Monoclinic AlInV2O8 from first principles

AlInV2O8 was built from InVO4 (Cmcm) by replacing 50% of the In by Al in an ordered pattern.

Method
We optimised the atoms and lattice with plane-wave r2SCAN in VASP, keeping the symmetry. We then ran G0W0@HSE06 (VASP) on the result. For comparison we relaxed it with PBEsol (VASP).

Computing times, on virtual CPUs of a shared Intel Xeon server
Method | k-points | One run
r2SCAN (VASP) | 6×6×4 | not given
PBEsol (VASP) | 6×6×4 | not given
revTPSS (VASP) | 6×6×4 | not given
DD-r2SCANH (VASP) | 3×3×2 | not given
HSE06 (VASP) | 4×4×3 | not given
G0W0@HSE06 (VASP) | 3×3×3 | not given
evGW@r2SCAN (VASP) | 3×3×2 | not given
G0W0+BSE (VASP) | 5×5×4 | not given
PBEsol+DMFT (w2dynamics) | 8×8×6 | 15 min on 8 CPUs
One run is the wall time to compute the 12-atom cell from scratch, at fixed geometry with those k-points, plus any analysis of its bands, orbitals and charges, which differs between methods. One run of DD-r2SCANH (VASP) leaves out the run for its permittivity. Semilocal runs correct the energies, forces and stresses of HSE06 (VASP) for a coarse k-mesh, and a single run's time leaves them out. The time of a method with +BSE in its name includes its semilocal bands and screening, but not the run whose gap it borrows. DMFT's k-points and times are for primitive cells, which can have fewer atoms, and one run covers its bands and all the iterations of its loop.

The G0W0@HSE06 gap is rough, as its basis and k-mesh aren't fully converged.

Properties
Band gap (eV): r2SCAN gives 3.48, G0W0@HSE06 gives 5.65, PBEsol gives 3.07
Formation energy (eV/atom): r2SCAN gives −2.596, PBEsol gives −2.412
Volume per atom (Å³): r2SCAN gives 12.13, PBEsol gives 12.14
Mean static permittivity: PBEsol gives 9.4

In r2SCAN the gap is indirect; the valence edge is mainly O p; the conduction edge is mainly V d. evGW@r2SCAN tends to overestimate gaps. The self-consistent evGW@r2SCAN in the program VASP gives a band gap of 6.48 eV. Dynamical mean-field theory (PBEsol+DMFT in w2dynamics; U = 5.8 eV and J = 0.64 eV on V d; a static U of 8 eV on O p) describes the paramagnet at 600 K. Such results depend on U and J, and a gap is typically 0.6 eV off. The paramagnet is an insulator, whose states are 3% V d just below the gap and 73% just above. It has a gap of about 3.8 eV and no large unscreened d moment. Excitons were added by the Bethe-Salpeter equation (G0W0+BSE, in VASP), on PBEsol bands moved rigidly to the gap of G0W0@HSE06. In tests, such excitons' binding energies lay up to 35% above those of published calculations. The ions are held still. In a polar crystal their screening weakens the real binding, at times severalfold if it is well under 1 eV. The equation's k-mesh and limited bands can put its refractive index 5% off, or 10% near the absorption edge. Too narrow a borrowed gap puts the excitons too low by as much, and an index too high. In G0W0+BSE, the lowest direct exciton's binding energy is 1.34 eV, the lowest bright exciton's energy is 4.63 eV and the mean refractive index at 589 nm is 2.01. The binding energy counts from the smallest direct gap, and that exciton is dark or weak.

Stability
At 0 K, PBEsol finds no imaginary vibration at the zone centre. Its r2SCAN energy of mixing from InVO4 and AlVO4 in the Cmcm structure is −4 meV/atom.

Structure
The crystal is monoclinic (C2/m). Its primitive cell in POSCAR format:
AlInV2O8
1.0
2.7988 -4.1394 -0.0038
2.7988 4.1394 0.0038
0 0.0061 6.2802
O V Al In
8 2 1 1
Direct
0.7758 0.2242 0.5398
0.2242 0.7758 0.4602
0.2589 0.7411 0.035
0.7411 0.2589 0.965
0.2573 0.2111 0.7225
0.7427 0.7889 0.2775
0.2111 0.2573 0.2775
0.7889 0.7427 0.7225
0.6409 0.3591 0.7345
0.3591 0.6409 0.2655
0 0 0.5
0 0 0